Relaxed structures: TaCoAl

Hydrostatic pressure was applied to TaCoAl. The atoms and the lattice relaxed at each pressure.

TaCoAl (Cmmm), unstable to distortion according to a learned potential, relaxed in r2SCAN (VASP):
{"group": "Cmmm", "cell": {"a": 3.803, "b": 11.955, "c": 3.71}, "sites": [["Al", "2b", 0, 0.5, 0], ["Al", "2d", 0, 0, 0.5], ["Co", "4j", 0, 0.3328, 0.5], ["Ta", "4i", 0, 0.166, 0]]}

TaCoAl (Cmmm), unstable to distortion according to a learned potential, relaxed in PBE (SIESTA):
{"group": "Cmmm", "cell": {"a": 3.838, "b": 12.017, "c": 3.733}, "sites": [["Al", "2b", 0, 0.5, 0], ["Al", "2d", 0, 0, 0.5], ["Co", "4j", 0, 0.3322, 0.5], ["Ta", "4i", 0, 0.1663, 0]]}

TaCoAl (Cmmm), at 1.5 GPa, relaxed in PBEsol (VASP):
{"group": "Cmmm", "cell": {"a": 3.791, "b": 11.868, "c": 3.686}, "sites": [["Al", "2b", 0, 0.5, 0], ["Al", "2d", 0, 0, 0.5], ["Co", "4j", 0, 0.3326, 0.5], ["Ta", "4i", 0, 0.1667, 0]]}

TaCoAl (Cmmm), at 1.5 GPa, relaxed in PBE (SIESTA):
{"group": "Cmmm", "cell": {"a": 3.825, "b": 11.984, "c": 3.725}, "sites": [["Al", "2b", 0, 0.5, 0], ["Al", "2d", 0, 0, 0.5], ["Co", "4j", 0, 0.3326, 0.5], ["Ta", "4i", 0, 0.1662, 0]]}

TaCoAl (Cmmm), at 3 GPa, relaxed in PBEsol (VASP):
{"group": "Cmmm", "cell": {"a": 3.779, "b": 11.839, "c": 3.679}, "sites": [["Al", "2b", 0, 0.5, 0], ["Al", "2d", 0, 0, 0.5], ["Co", "4j", 0, 0.3329, 0.5], ["Ta", "4i", 0, 0.1666, 0]]}

TaCoAl (Cmmm), at 3 GPa, relaxed in PBE (SIESTA):
{"group": "Cmmm", "cell": {"a": 3.814, "b": 11.953, "c": 3.717}, "sites": [["Al", "2b", 0, 0.5, 0], ["Al", "2d", 0, 0, 0.5], ["Co", "4j", 0, 0.3328, 0.5], ["Ta", "4i", 0, 0.1662, 0]]}

TaCoAl (Cmmm), at 4.5 GPa, relaxed in PBEsol (VASP):
{"group": "Cmmm", "cell": {"a": 3.769, "b": 11.81, "c": 3.671}, "sites": [["Al", "2b", 0, 0.5, 0], ["Al", "2d", 0, 0, 0.5], ["Co", "4j", 0, 0.3331, 0.5], ["Ta", "4i", 0, 0.1666, 0]]}

TaCoAl (Cmmm), at 4.5 GPa, relaxed in r2SCAN (VASP):
{"group": "Cmmm", "cell": {"a": 3.772, "b": 11.863, "c": 3.686}, "sites": [["Al", "2b", 0, 0.5, 0], ["Al", "2d", 0, 0, 0.5], ["Co", "4j", 0, 0.3335, 0.5], ["Ta", "4i", 0, 0.1659, 0]]}

TaCoAl (Cmmm), at 4.5 GPa, relaxed in PBE (SIESTA):
{"group": "Cmmm", "cell": {"a": 3.804, "b": 11.921, "c": 3.708}, "sites": [["Al", "2b", 0, 0.5, 0], ["Al", "2d", 0, 0, 0.5], ["Co", "4j", 0, 0.333, 0.5], ["Ta", "4i", 0, 0.1661, 0]]}
